Relaxed structures: Pa3Sb4

In Pa3Sb4, one Pa atom in 12 was replaced by Ti, La or Hf. All runs used one cell of 28 atoms, in which the atoms and the lattice relaxed.

La substituting for Pa in Pa3Sb4 (I-43d), 1 in 12, relaxed in r2SCAN:
{"group": "P-4", "cell": {"a": 9.184, "c": 9.185}, "sites": [["La", "1b", 0, 0, 0.5], ["Pa", "1c", 0.5, 0.5, 0], ["Pa", "2g", 0, 0.5, 0.7505], ["Pa", "4h", 0.1255, 0.2519, 0.1296], ["Pa", "4h", 0.2528, 0.6274, 0.3741], ["Sb", "4h", 0.079, 0.3373, 0.4537], ["Sb", "4h", 0.0806, 0.174, 0.8035], ["Sb", "4h", 0.1714, 0.5788, 0.0457], ["Sb", "4h", 0.3289, 0.5798, 0.7035]]}

La substituting for Pa in Pa3Sb4 (I-43d), 1 in 12, relaxed in PBEsol:
{"group": "P-4", "cell": {"a": 9.06, "c": 9.059}, "sites": [["La", "1b", 0, 0, 0.5], ["Pa", "1c", 0.5, 0.5, 0], ["Pa", "2g", 0, 0.5, 0.7509], ["Pa", "4h", 0.125, 0.2519, 0.1294], ["Pa", "4h", 0.2528, 0.6277, 0.374], ["Sb", "4h", 0.079, 0.3375, 0.4549], ["Sb", "4h", 0.0811, 0.1728, 0.802], ["Sb", "4h", 0.1707, 0.5799, 0.045], ["Sb", "4h", 0.3298, 0.5807, 0.7043]]}

Hf substituting for Pa in Pa3Sb4 (I-43d), 1 in 12, relaxed in r2SCAN:
{"group": "P-4", "cell": {"a": 9.107, "c": 9.119}, "sites": [["Hf", "1b", 0, 0, 0.5], ["Pa", "1c", 0.5, 0.5, 0], ["Pa", "2g", 0, 0.5, 0.7496], ["Pa", "4h", 0.1237, 0.2489, 0.127], ["Pa", "4h", 0.2494, 0.6247, 0.3751], ["Sb", "4h", 0.0744, 0.3212, 0.4572], ["Sb", "4h", 0.0784, 0.1699, 0.791], ["Sb", "4h", 0.1706, 0.5788, 0.0457], ["Sb", "4h", 0.329, 0.5799, 0.7033]]}

Hf substituting for Pa in Pa3Sb4 (I-43d), 1 in 12, relaxed in PBEsol:
{"group": "P-4", "cell": {"a": 8.993, "c": 8.994}, "sites": [["Hf", "1b", 0, 0, 0.5], ["Pa", "1c", 0.5, 0.5, 0], ["Pa", "2g", 0, 0.5, 0.7498], ["Pa", "4h", 0.1239, 0.2487, 0.1262], ["Pa", "4h", 0.2491, 0.6237, 0.3752], ["Sb", "4h", 0.0758, 0.3223, 0.4577], ["Sb", "4h", 0.0791, 0.1691, 0.7895], ["Sb", "4h", 0.1698, 0.5795, 0.045], ["Sb", "4h", 0.3295, 0.5802, 0.7043]]}
